Relaxed structures: FePtNi2

In FePtNi2, every Fe atom was replaced by Mn or Co. Each began in the structure of FePtNi2, and the atoms and the lattice relaxed within its symmetry.

CoPtNi2 (Pmmm), spin-polarized, relaxed in PBE (VASP):
{"group": "Pmmm", "cell": {"a": 2.62, "b": 3.58, "c": 5.223}, "sites": [["Co", "1a", 0, 0, 0], ["Ni", "2t", 0.5, 0.5, 0.2324], ["Pt", "1c", 0, 0, 0.5]]}
